Relaxed structures: MnFe5Ni4

Films of MnFe5Ni4 with (110) faces were cut to different thicknesses. Each has the bulk's composition, and bare surfaces. The in-plane lattice was held at the bulk's, and all atoms relaxed.

The (110) surface of MnFe5Ni4 (P4mm), 3.4 Å film, spin-polarized, relaxed in PBEsol:
20
Lattice="18.1144 0 0 0 3.4479 0 0 0 14.7238" pbc="T T F"
Mn 5.457 1.724 6.314
Fe 0.005 0 6.451
Fe 1.836 1.724 6.517
Fe 9.07 1.724 6.509
Fe 12.651 1.724 6.522
Fe 16.27 1.724 6.521
Ni 3.664 0 6.566
Ni 7.258 0 6.566
Ni 10.847 0 6.558
Ni 14.46 0 6.564
Fe 1.836 0 8.207
Fe 9.07 0 8.215
Fe 12.651 0 8.201
Fe 16.27 0 8.203
Ni 3.664 1.724 8.157
Ni 7.258 1.724 8.157
Ni 10.847 1.724 8.166
Ni 14.46 1.724 8.16
Fe 0.005 1.724 8.273
Mn 5.457 0 8.41

The (110) surface of MnFe5Ni4 (P4mm), 5.2 Å film, spin-polarized, relaxed in PBEsol:
30
Lattice="18.1144 0 0 0 3.4479 0 0 0 16.4477" pbc="T T F"
Mn 5.519 1.724 6.179
Ni 3.709 0 6.5
Ni 7.32 0 6.491
Ni 10.814 0 6.525
Ni 14.377 0 6.531
Fe 9.052 1.724 6.484
Fe 12.586 1.724 6.483
Fe 16.164 1.724 6.546
Fe 0.007 0 6.575
Fe 1.97 1.724 6.557
Fe 1.963 0 8.224
Mn 5.521 0 8.224
Fe 9.047 0 8.224
Fe 12.592 0 8.224
Fe 16.159 0 8.224
Fe 0.001 1.724 8.224
Ni 3.809 1.724 8.224
Ni 7.244 1.724 8.224
Ni 10.82 1.724 8.224
Ni 14.354 1.724 8.224
Fe 0.007 0 9.873
Ni 3.709 0 9.948
Ni 10.814 0 9.922
Ni 14.377 0 9.917
Fe 1.97 1.724 9.89
Fe 16.164 1.724 9.902
Ni 7.32 0 9.956
Fe 9.052 1.724 9.963
Fe 12.586 1.724 9.965
Mn 5.519 1.724 10.269

The (110) surface of MnFe5Ni4 (P4mm), 6.9 Å film, spin-polarized, relaxed in PBEsol:
40
Lattice="18.1144 0 0 0 3.4479 0 0 0 18.1715" pbc="T T F"
Mn 5.497 1.724 6.08
Ni 3.669 0 6.475
Ni 7.321 0 6.455
Ni 10.814 0 6.526
Ni 14.41 0 6.532
Fe 9.081 1.724 6.464
Fe 12.597 1.724 6.457
Fe 16.197 1.724 6.536
Fe 0.011 0 6.558
Fe 1.913 1.724 6.559
Mn 5.511 0 8.095
Fe 1.963 0 8.241
Fe 9.032 0 8.21
Fe 12.603 0 8.19
Fe 16.176 0 8.225
Fe 0.004 1.724 8.239
Ni 3.782 1.724 8.188
Ni 7.248 1.724 8.179
Ni 10.823 1.724 8.216
Ni 14.377 1.724 8.213
Fe 0.004 0 9.932
Fe 1.963 1.724 9.931
Fe 16.176 1.724 9.947
Ni 3.782 0 9.984
Ni 7.248 0 9.992
Ni 10.823 0 9.956
Ni 14.377 0 9.959
Fe 9.032 1.724 9.962
Fe 12.603 1.724 9.981
Mn 5.511 1.724 10.076
Fe 1.913 0 11.613
Fe 16.197 0 11.635
Fe 0.011 1.724 11.614
Ni 10.814 1.724 11.646
Ni 14.41 1.724 11.639
Fe 9.081 0 11.707
Fe 12.597 0 11.714
Ni 3.669 1.724 11.697
Ni 7.321 1.724 11.717
Mn 5.497 0 12.092
